Relaxed structures: Mg3Pt12Ge

In Mg3Pt12Ge, one Mg atom in 6 (site 1 of 2) was replaced by Mn, Cu or Cd. All runs used one cell of 32 atoms, in which the atoms and the lattice relaxed.

Mg3Pt12Ge (P4/mmm), relaxed in r2SCAN:
{"group": "P4/mmm", "cell": {"a": 3.929, "c": 15.702}, "sites": [["Ge", "1b", 0, 0, 0.5], ["Mg", "1a", 0, 0, 0], ["Mg", "2g", 0, 0, 0.2487], ["Pt", "1c", 0.5, 0.5, 0], ["Pt", "1d", 0.5, 0.5, 0.5], ["Pt", "2h", 0.5, 0.5, 0.2499], ["Pt", "4i", 0, 0.5, 0.1246], ["Pt", "4i", 0, 0.5, 0.3749]]}

Mn substituting for Mg (site 1 of 2) in Mg3Pt12Ge (P4/mmm), 1 in 6, spin-polarized, relaxed in r2SCAN:
{"group": "I4/mmm", "cell": {"a": 5.555, "c": 31.364}, "sites": [["Ge", "4e", 0, 0, 0.2498], ["Mg", "2b", 0, 0, 0.5], ["Mg", "4e", 0, 0, 0.1246], ["Mg", "4e", 0, 0, 0.3761], ["Mn", "2a", 0, 0, 0], ["Pt", "4c", 0, 0.5, 0], ["Pt", "4d", 0, 0.5, 0.25], ["Pt", "8g", 0, 0.5, 0.1248], ["Pt", "16m", 0.2483, 0.2483, 0.062], ["Pt", "16m", 0.25, 0.25, 0.3126]]}

Mn substituting for Mg (site 1 of 2) in Mg3Pt12Ge (P4/mmm), 1 in 6, spin-polarized, relaxed in PBEsol:
{"group": "I4/mmm", "cell": {"a": 5.525, "c": 31.184}, "sites": [["Ge", "4e", 0, 0, 0.2496], ["Mg", "2b", 0, 0, 0.5], ["Mg", "4e", 0, 0, 0.1246], ["Mg", "4e", 0, 0, 0.3763], ["Mn", "2a", 0, 0, 0], ["Pt", "4c", 0, 0.5, 0], ["Pt", "4d", 0, 0.5, 0.25], ["Pt", "8g", 0, 0.5, 0.1247], ["Pt", "16m", 0.2473, 0.2473, 0.0616], ["Pt", "16m", 0.2498, 0.2498, 0.3126]]}

Cu substituting for Mg (site 1 of 2) in Mg3Pt12Ge (P4/mmm), 1 in 6, relaxed in r2SCAN:
{"group": "I4/mmm", "cell": {"a": 5.55, "c": 31.304}, "sites": [["Cu", "2a", 0, 0, 0], ["Ge", "4e", 0, 0, 0.2513], ["Mg", "2b", 0, 0, 0.5], ["Mg", "4e", 0, 0, 0.1246], ["Mg", "4e", 0, 0, 0.377], ["Pt", "4c", 0, 0.5, 0], ["Pt", "4d", 0, 0.5, 0.25], ["Pt", "8g", 0, 0.5, 0.1244], ["Pt", "16m", 0.2466, 0.2466, 0.0615], ["Pt", "16m", 0.2495, 0.2495, 0.1872]]}

Cu substituting for Mg (site 1 of 2) in Mg3Pt12Ge (P4/mmm), 1 in 6, relaxed in PBEsol:
{"group": "I4/mmm", "cell": {"a": 5.525, "c": 31.137}, "sites": [["Cu", "2a", 0, 0, 0], ["Ge", "4e", 0, 0, 0.2507], ["Mg", "2b", 0, 0, 0.5], ["Mg", "4e", 0, 0, 0.1246], ["Mg", "4e", 0, 0, 0.377], ["Pt", "4c", 0, 0.5, 0], ["Pt", "4d", 0, 0.5, 0.25], ["Pt", "8g", 0, 0.5, 0.1245], ["Pt", "16m", 0.2465, 0.2465, 0.0614], ["Pt", "16m", 0.2497, 0.2497, 0.1873]]}

Cd substituting for Mg (site 1 of 2) in Mg3Pt12Ge (P4/mmm), 1 in 6, relaxed in r2SCAN:
{"group": "I4/mmm", "cell": {"a": 5.569, "c": 31.506}, "sites": [["Cd", "2a", 0, 0, 0], ["Ge", "4e", 0, 0, 0.2509], ["Mg", "2b", 0, 0, 0.5], ["Mg", "4e", 0, 0, 0.1249], ["Mg", "4e", 0, 0, 0.3748], ["Pt", "4c", 0, 0.5, 0], ["Pt", "4d", 0, 0.5, 0.25], ["Pt", "8g", 0, 0.5, 0.1257], ["Pt", "16m", 0.2484, 0.2484, 0.4364], ["Pt", "16m", 0.2495, 0.2495, 0.1878]]}

Cd substituting for Mg (site 1 of 2) in Mg3Pt12Ge (P4/mmm), 1 in 6, relaxed in PBEsol:
{"group": "I4/mmm", "cell": {"a": 5.543, "c": 31.342}, "sites": [["Cd", "2a", 0, 0, 0], ["Ge", "4e", 0, 0, 0.2505], ["Mg", "2b", 0, 0, 0.5], ["Mg", "4e", 0, 0, 0.1249], ["Mg", "4e", 0, 0, 0.3749], ["Pt", "4c", 0, 0.5, 0], ["Pt", "4d", 0, 0.5, 0.25], ["Pt", "8g", 0, 0.5, 0.1257], ["Pt", "16m", 0.2485, 0.2485, 0.4365], ["Pt", "16m", 0.2497, 0.2497, 0.1879]]}
